Computed properties of Nb10CuAg (Cmmm)

Nb10CuAg was derived from Nb5Cu (Cmmm) by making a 1 + 1 superlattice of Cu and Ag (001) planes.

Method
VASP relaxed the cell in r2SCAN, with PBE PAW potentials (Cu, Nb_sv, Ag), a 500 eV cutoff, Gaussian smearing of 0.1 eV. That geometry also served for mTASK (VASP). A copy was also relaxed with PBEsol (Quantum ESPRESSO) and the machine-learned potential PET-MAD-S 1.6.

Computing times, on virtual CPUs of a shared Intel Xeon server
Method | k-points | One run
r2SCAN (VASP) | 7×5×7 | not given
r2SCAN (GPAW) | 7×5×7 | 9.2 min on 8 CPUs
PBEsol (Quantum ESPRESSO) | 7×5×7 | not given
mTASK (VASP) | 7×5×7 | not given
PET-MAD-S 1.6 | n/a | under 1 s on 1 CPU
One run is the wall time to compute the 12-atom cell from scratch, at fixed geometry with those k-points, plus any analysis of its bands, orbitals and charges, which differs between methods.

mTASK is a more strongly nonlocal form of the meta-GGA TASK, made for the gaps of low-dimensional materials. The density of states is a broadened average over interpolated bands, and can be 20% or more from the value at the Fermi level itself. The k-mesh alone can make changes of about 3% in the density of states, so its trend here is hardly resolved.

Structure
{"space_group": "Cmmm (No. 65)", "abc_angstrom": [4.6, 13.439, 6.759], "angles": [90, 90, 90], "sites": [["Ag", "2c", 0, 0.5, 0.5], ["Cu", "2b", 0, 0.5, 0], ["Nb", "4k", 0, 0, 0.2407], ["Nb", "8n", 0, 0.3303, 0.247], ["Nb", "4j", 0, 0.1623, 0.5], ["Nb", "4i", 0, 0.1624, 0]]}

Properties
Property | Method and value
Formation energy (eV/atom) | r2SCAN gives 0.097, PBEsol gives 0.083, PET-MAD-S 1.6 gives 0.110
Volume per atom (Å³) | r2SCAN gives 17.41, PBEsol gives 16.94, PET-MAD-S 1.6 gives 17.47
Bulk modulus (GPa) | PET-MAD-S 1.6 gives 146
Density of states within 0.4 eV of E_F (states/eV per atom) | r2SCAN gives 0.96, PBEsol gives 0.97, mTASK gives 0.88

It has no band gap in r2SCAN, and the states at the Fermi level are mainly Nb d.

Stability
At 0 K, PET-MAD-S 1.6 finds it unstable, with imaginary vibration in a supercell of 48 atoms (down to 33i cm⁻¹). In r2SCAN it is unstable against its elements.